Relaxed structures: Sn3Cl2Br4

In Sn3Cl2Br4, every Sn atom was replaced by Ge or Pb. Each began in the structure of Sn3Cl2Br4, and the atoms and the lattice relaxed within its symmetry.

Sn3Cl2Br4 (P-3m1), unstable to distortion according to a learned potential, relaxed in rev-vdW-DF2 (VASP):
{"group": "P-3m1", "cell": {"a": 4.324, "c": 18.162}, "sites": [["Br", "2c", 0, 0, 0.2565], ["Br", "2d", "1/3", "2/3", 0.0927], ["Cl", "2d", "1/3", "2/3", 0.5716], ["Sn", "1a", 0, 0, 0], ["Sn", "2d", "1/3", "2/3", 0.3497]]}

Sn3Cl2Br4 (P-3m1), unstable to distortion according to a learned potential, relaxed in rVV10 (Quantum ESPRESSO):
{"group": "P-3m1", "cell": {"a": 4.378, "c": 17.776}, "sites": [["Br", "2c", 0, 0, 0.2556], ["Br", "2d", "1/3", "2/3", 0.0949], ["Cl", "2d", "1/3", "2/3", 0.5694], ["Sn", "1a", 0, 0, 0], ["Sn", "2d", "1/3", "2/3", 0.3509]]}

Sn3Cl2Br4 (P-3m1), unstable to distortion according to a learned potential, relaxed in LDA (SIESTA):
{"group": "P-3m1", "cell": {"a": 4.321, "c": 16.794}, "sites": [["Br", "2c", 0, 0, 0.2571], ["Br", "2d", "1/3", "2/3", 0.0964], ["Cl", "2d", "1/3", "2/3", 0.5658], ["Sn", "1a", 0, 0, 0], ["Sn", "2d", "1/3", "2/3", 0.3539]]}

Ge3Cl2Br4 (P-3m1), relaxed in rev-vdW-DF2 (VASP):
{"group": "P-3m1", "cell": {"a": 3.973, "c": 18.565}, "sites": [["Br", "2c", 0, 0, 0.2567], ["Br", "2d", "1/3", "2/3", 0.0887], ["Cl", "2d", "1/3", "2/3", 0.5771], ["Ge", "1a", 0, 0, 0], ["Ge", "2d", "1/3", "2/3", 0.3458]]}

Ge3Cl2Br4 (P-3m1), relaxed in rVV10 (Quantum ESPRESSO):
{"group": "P-3m1", "cell": {"a": 4.023, "c": 18.395}, "sites": [["Br", "2c", 0, 0, 0.2559], ["Br", "2d", "1/3", "2/3", 0.0904], ["Cl", "2d", "1/3", "2/3", 0.5752], ["Ge", "1a", 0, 0, 0], ["Ge", "2d", "1/3", "2/3", 0.3466]]}

Ge3Cl2Br4 (P-3m1), relaxed in LDA (SIESTA):
{"group": "P-3m1", "cell": {"a": 3.914, "c": 17.916}, "sites": [["Br", "2c", 0, 0, 0.2555], ["Br", "2d", "1/3", "2/3", 0.0911], ["Cl", "2d", "1/3", "2/3", 0.5738], ["Ge", "1a", 0, 0, 0], ["Ge", "2d", "1/3", "2/3", 0.347]]}

Pb3Cl2Br4 (P-3m1), unstable to distortion according to a learned potential, relaxed in rev-vdW-DF2 (VASP) (doubtful: it relaxed to a cell whose proportions differ from the given one's by over 8%):
{"group": "P-3m1", "cell": {"a": 4.454, "c": 17.657}, "sites": [["Br", "2c", 0, 0, 0.2587], ["Br", "2d", "1/3", "2/3", 0.094], ["Cl", "2d", "1/3", "2/3", 0.5683], ["Pb", "1a", 0, 0, 0], ["Pb", "2d", "1/3", "2/3", 0.353]]}

Pb3Cl2Br4 (P-3m1), unstable to distortion according to a learned potential, relaxed in rVV10 (Quantum ESPRESSO):
{"group": "P-3m1", "cell": {"a": 4.541, "c": 16.971}, "sites": [["Br", "2c", 0, 0, 0.2586], ["Br", "2d", "1/3", "2/3", 0.0964], ["Cl", "2d", "1/3", "2/3", 0.5657], ["Pb", "1a", 0, 0, 0], ["Pb", "2d", "1/3", "2/3", 0.3552]]}

Pb3Cl2Br4 (P-3m1), held on the lattice of Sn3Cl2Br4, relaxed in r2SCAN+rVV10 (VASP):
{"group": "P-3m1", "cell": {"a": 4.33, "c": 17.869}, "sites": [["Br", "2c", 0, 0, 0.2555], ["Br", "2d", "1/3", "2/3", 0.0954], ["Cl", "2d", "1/3", "2/3", 0.5679], ["Pb", "1a", 0, 0, 0], ["Pb", "2d", "1/3", "2/3", 0.3511]]}

Pb3Cl2Br4 (P-3m1), held on the lattice of Sn3Cl2Br4, relaxed in rev-vdW-DF2 (VASP):
{"group": "P-3m1", "cell": {"a": 4.324, "c": 18.152}, "sites": [["Br", "2c", 0, 0, 0.2536], ["Br", "2d", "1/3", "2/3", 0.0954], ["Cl", "2d", "1/3", "2/3", 0.5691], ["Pb", "1a", 0, 0, 0], ["Pb", "2d", "1/3", "2/3", 0.3493]]}

Pb3Cl2Br4 (P-3m1), held on the lattice of Sn3Cl2Br4, relaxed in rVV10 (Quantum ESPRESSO):
{"group": "P-3m1", "cell": {"a": 4.378, "c": 17.774}, "sites": [["Br", "2c", 0, 0, 0.2531], ["Br", "2d", "1/3", "2/3", 0.0973], ["Cl", "2d", "1/3", "2/3", 0.5669], ["Pb", "1a", 0, 0, 0], ["Pb", "2d", "1/3", "2/3", 0.3507]]}

Pb3Cl2Br4 (P-3m1), held on the lattice of Sn3Cl2Br4, relaxed in LDA (SIESTA):
{"group": "P-3m1", "cell": {"a": 4.322, "c": 16.791}, "sites": [["Br", "2c", 0, 0, 0.2535], ["Br", "2d", "1/3", "2/3", 0.099], ["Cl", "2d", "1/3", "2/3", 0.5638], ["Pb", "1a", 0, 0, 0], ["Pb", "2d", "1/3", "2/3", 0.3528]]}
